Relaxed structures: Cd8S2Se3Te3

In Cd8S2Se3Te3, every Cd atom was replaced by Zn, Hg or Pb. Each began in the structure of Cd8S2Se3Te3, and the atoms and the lattice relaxed within its symmetry.

Hg8S2Se3Te3 (Pm), held on the lattice of Cd8S2Se3Te3, relaxed in PBE (VASP):
{"group": "Pm", "cell": {"a": 7.707, "b": 4.451, "c": 14.524, "beta": 90.03}, "sites": [["Hg", "1a", 0.3334, 0, 0.5025], ["Hg", "1a", 0.3537, 0, 0.9969], ["Hg", "1a", 0.6536, 0, 0.7464], ["Hg", "1a", 0.6736, 0, 0.2662], ["Hg", "1b", 0.1593, 0.5, 0.26], ["Hg", "1b", 0.1832, 0.5, 0.7354], ["Hg", "1b", 0.8131, 0.5, 0.9835], ["Hg", "1b", 0.8323, 0.5, 0.51], ["S", "1a", 0.3363, 0, 0.6827], ["S", "1a", 0.6638, 0, 0.9285], ["Se", "1a", 0.6688, 0, 0.4489], ["Se", "1b", 0.1635, 0.5, 0.4461], ["Se", "1b", 0.8325, 0.5, 0.6941], ["Te", "1a", 0.3379, 0, 0.1912], ["Te", "1b", 0.1674, 0.5, 0.9292], ["Te", "1b", 0.8275, 0.5, 0.1818]]}
